Relaxed structures: IrNi6Cu

In IrNi6Cu, one Ir atom in 4 was replaced by Mn, Co or Zn. All runs used one cell of 32 atoms, in which the atoms and the lattice relaxed.

IrNi6Cu (P4/mmm), spin-polarized, relaxed in r2SCAN+rVV10:
{"group": "P4/mmm", "cell": {"a": 3.552, "c": 7.015}, "sites": [["Cu", "1d", 0.5, 0.5, 0.5], ["Ir", "1c", 0.5, 0.5, 0], ["Ni", "1a", 0, 0, 0], ["Ni", "1b", 0, 0, 0.5], ["Ni", "4i", 0, 0.5, 0.2553]]}

Mn substituting for Ir in IrNi6Cu (P4/mmm), 1 in 4, spin-polarized, relaxed in r2SCAN:
{"group": "I4/mmm", "cell": {"a": 7.117, "c": 14.07}, "sites": [["Cu", "4d", 0, 0.5, 0.25], ["Cu", "4e", 0, 0, 0.251], ["Ir", "2a", 0, 0, 0], ["Ir", "4c", 0, 0.5, 0], ["Mn", "2b", 0, 0, 0.5], ["Ni", "8f", 0.25, 0.25, 0.25], ["Ni", "8h", 0.2499, 0.2499, 0.5], ["Ni", "16n", 0, 0.2502, 0.1274], ["Ni", "16n", 0, 0.2502, 0.3732]]}

Mn substituting for Ir in IrNi6Cu (P4/mmm), 1 in 4, spin-polarized, relaxed in PBEsol:
{"group": "I4/mmm", "cell": {"a": 7.065, "c": 13.992}, "sites": [["Cu", "4d", 0, 0.5, 0.25], ["Cu", "4e", 0, 0, 0.2505], ["Ir", "2a", 0, 0, 0], ["Ir", "4c", 0, 0.5, 0], ["Mn", "2b", 0, 0, 0.5], ["Ni", "8f", 0.25, 0.25, 0.25], ["Ni", "8h", 0.2485, 0.2485, 0.5], ["Ni", "16n", 0, 0.2491, 0.3737], ["Ni", "16n", 0, 0.2505, 0.1269]]}

Mn substituting for Ir in IrNi6Cu (P4/mmm), 1 in 4, spin-polarized, relaxed in r2SCAN+rVV10:
{"group": "I4/mmm", "cell": {"a": 7.091, "c": 14.019}, "sites": [["Cu", "4d", 0, 0.5, 0.25], ["Cu", "4e", 0, 0, 0.2509], ["Ir", "2a", 0, 0, 0], ["Ir", "4c", 0, 0.5, 0], ["Mn", "2b", 0, 0, 0.5], ["Ni", "8f", 0.25, 0.25, 0.25], ["Ni", "8h", 0.2498, 0.2498, 0.5], ["Ni", "16n", 0, 0.25, 0.3731], ["Ni", "16n", 0, 0.2502, 0.1275]]}

Co substituting for Ir in IrNi6Cu (P4/mmm), 1 in 4, spin-polarized, relaxed in r2SCAN:
{"group": "I4/mmm", "cell": {"a": 7.091, "c": 14.072}, "sites": [["Co", "2b", 0, 0, 0.5], ["Cu", "4d", 0, 0.5, 0.25], ["Cu", "4e", 0, 0, 0.25], ["Ir", "2a", 0, 0, 0], ["Ir", "4c", 0, 0.5, 0], ["Ni", "8f", 0.25, 0.25, 0.25], ["Ni", "8h", 0.2462, 0.2462, 0.5], ["Ni", "16n", 0, 0.2469, 0.3741], ["Ni", "16n", 0, 0.2506, 0.1271]]}

Co substituting for Ir in IrNi6Cu (P4/mmm), 1 in 4, spin-polarized, relaxed in PBEsol:
{"group": "I4/mmm", "cell": {"a": 7.054, "c": 13.985}, "sites": [["Co", "2b", 0, 0, 0.5], ["Cu", "4d", 0, 0.5, 0.25], ["Cu", "4e", 0, 0, 0.2498], ["Ir", "2a", 0, 0, 0], ["Ir", "4c", 0, 0.5, 0], ["Ni", "8f", 0.25, 0.25, 0.25], ["Ni", "8h", 0.2469, 0.2469, 0.5], ["Ni", "16n", 0, 0.2468, 0.3744], ["Ni", "16n", 0, 0.2509, 0.1268]]}

Co substituting for Ir in IrNi6Cu (P4/mmm), 1 in 4, spin-polarized, relaxed in r2SCAN+rVV10:
{"group": "I4/mmm", "cell": {"a": 7.066, "c": 14.019}, "sites": [["Co", "2b", 0, 0, 0.5], ["Cu", "4d", 0, 0.5, 0.25], ["Cu", "4e", 0, 0, 0.25], ["Ir", "2a", 0, 0, 0], ["Ir", "4c", 0, 0.5, 0], ["Ni", "8f", 0.25, 0.25, 0.25], ["Ni", "8h", 0.2462, 0.2462, 0.5], ["Ni", "16n", 0, 0.2469, 0.374], ["Ni", "16n", 0, 0.2506, 0.1273]]}

Zn substituting for Ir in IrNi6Cu (P4/mmm), 1 in 4, spin-polarized, relaxed in r2SCAN:
{"group": "I4/mmm", "cell": {"a": 7.101, "c": 14.089}, "sites": [["Cu", "4d", 0, 0.5, 0.25], ["Cu", "4e", 0, 0, 0.2506], ["Ir", "2a", 0, 0, 0], ["Ir", "4c", 0, 0.5, 0], ["Ni", "8f", 0.25, 0.25, 0.25], ["Ni", "8h", 0.2492, 0.2492, 0.5], ["Ni", "16n", 0, 0.2494, 0.3732], ["Ni", "16n", 0, 0.2504, 0.1273], ["Zn", "2b", 0, 0, 0.5]]}

Zn substituting for Ir in IrNi6Cu (P4/mmm), 1 in 4, spin-polarized, relaxed in PBEsol:
{"group": "I4/mmm", "cell": {"a": 7.062, "c": 14.001}, "sites": [["Cu", "4d", 0, 0.5, 0.25], ["Cu", "4e", 0, 0, 0.2505], ["Ir", "2a", 0, 0, 0], ["Ir", "4c", 0, 0.5, 0], ["Ni", "8f", 0.25, 0.25, 0.25], ["Ni", "8h", 0.2495, 0.2495, 0.5], ["Ni", "16n", 0, 0.25, 0.3733], ["Ni", "16n", 0, 0.2506, 0.1269], ["Zn", "2b", 0, 0, 0.5]]}

Zn substituting for Ir in IrNi6Cu (P4/mmm), 1 in 4, spin-polarized, relaxed in r2SCAN+rVV10:
{"group": "I4/mmm", "cell": {"a": 7.076, "c": 14.034}, "sites": [["Cu", "4d", 0, 0.5, 0.25], ["Cu", "4e", 0, 0, 0.2495], ["Ir", "2b", 0, 0, 0.5], ["Ir", "4c", 0, 0.5, 0], ["Ni", "8f", 0.25, 0.25, 0.25], ["Ni", "8h", 0.2491, 0.2491, 0], ["Ni", "16n", 0, 0.2493, 0.1269], ["Ni", "16n", 0, 0.2504, 0.3726], ["Zn", "2a", 0, 0, 0]]}
